Relaxed structures: Al6PAs5

One point defect at a time was put into Al6PAs5: Al vacancy (site 1 of 6); As vacancy (site 1 of 5); P-on-As antisite (site 4 of 5). The perfect cell has 36 atoms. Its lattice was held, and the atoms relaxed.

Al6PAs5 (P3m1), relaxed in LDA (GPAW):
{"group": "P3m1", "cell": {"a": 3.962, "c": 19.4}, "sites": [["Al", "1a", 0, 0, 0.5039], ["Al", "1a", 0, 0, 0.9992], ["Al", "1b", "1/3", "2/3", 0.3356], ["Al", "1b", "1/3", "2/3", 0.831], ["Al", "1c", "2/3", "1/3", 0.1674], ["Al", "1c", "2/3", "1/3", 0.6627], ["As", "1a", 0, 0, 0.3782], ["As", "1a", 0, 0, 0.8735], ["As", "1b", "1/3", "2/3", 0.2099], ["As", "1b", "1/3", "2/3", 0.7054], ["As", "1c", "2/3", "1/3", 0.0417], ["P", "1c", "2/3", "1/3", 0.5413]]}

A neutral Al vacancy (site 1 of 6) in Al6PAs5 (P3m1), 36-atom cell, relaxed in LDA (GPAW):
{"group": "P31m", "cell": {"a": 6.863, "c": 19.4}, "sites": [["Al", "1a", 0, 0, 0.4959], ["Al", "2b", "1/3", "2/3", 0.4959], ["Al", "2b", "1/3", "2/3", 0.9995], ["Al", "3c", 0, 0.3296, 0.8382], ["Al", "3c", 0, 0.3337, 0.3348], ["Al", "3c", 0, 0.6657, 0.6666], ["Al", "3c", 0, 0.6762, 0.1639], ["As", "1a", 0, 0, 0.1112], ["As", "1a", 0, 0, 0.6231], ["As", "2b", "1/3", "2/3", 0.1255], ["As", "2b", "1/3", "2/3", 0.6226], ["As", "3c", 0, 0.2981, 0.9646], ["As", "3c", 0, 0.6652, 0.7932], ["As", "3c", 0, 0.6685, 0.2915], ["P", "3c", 0, 0.3337, 0.4576]]}

A neutral As vacancy (site 1 of 5) in Al6PAs5 (P3m1), 36-atom cell, spin-polarized, relaxed in LDA (GPAW):
{"group": "P31m", "cell": {"a": 6.863, "c": 19.4}, "sites": [["Al", "1a", 0, 0, 0.024], ["Al", "1a", 0, 0, 0.4941], ["Al", "2b", "1/3", "2/3", 0.002], ["Al", "2b", "1/3", "2/3", 0.4948], ["Al", "3c", 0, 0.3272, 0.8375], ["Al", "3c", 0, 0.3347, 0.3325], ["Al", "3c", 0, 0.666, 0.666], ["Al", "3c", 0, 0.6968, 0.1604], ["As", "1a", 0, 0, 0.6219], ["As", "2b", "1/3", "2/3", 0.1267], ["As", "2b", "1/3", "2/3", 0.6218], ["As", "3c", 0, 0.3221, 0.9647], ["As", "3c", 0, 0.6629, 0.7933], ["As", "3c", 0, 0.6719, 0.2879], ["P", "3c", 0, 0.3348, 0.4555]]}

A neutral P-on-As antisite (site 4 of 5) in Al6PAs5 (P3m1), 36-atom cell, relaxed in LDA (GPAW):
{"group": "P31m", "cell": {"a": 6.863, "c": 19.4}, "sites": [["Al", "1a", 0, 0, 0.1686], ["Al", "1a", 0, 0, 0.6677], ["Al", "2b", "1/3", "2/3", 0.1688], ["Al", "2b", "1/3", "2/3", 0.6647], ["Al", "3c", 0, 0.3325, 0.4969], ["Al", "3c", 0, 0.3337, 0], ["Al", "3c", 0, 0.6666, 0.3375], ["Al", "3c", 0, 0.6744, 0.8312], ["As", "1a", 0, 0, 0.2946], ["As", "2b", "1/3", "2/3", 0.2946], ["As", "2b", "1/3", "2/3", 0.7903], ["As", "3c", 0, 0.3318, 0.6229], ["As", "3c", 0, 0.3337, 0.1259], ["As", "3c", 0, 0.6676, 0.9572], ["P", "1a", 0, 0, 0.7901], ["P", "3c", 0, 0.6661, 0.4592]]}
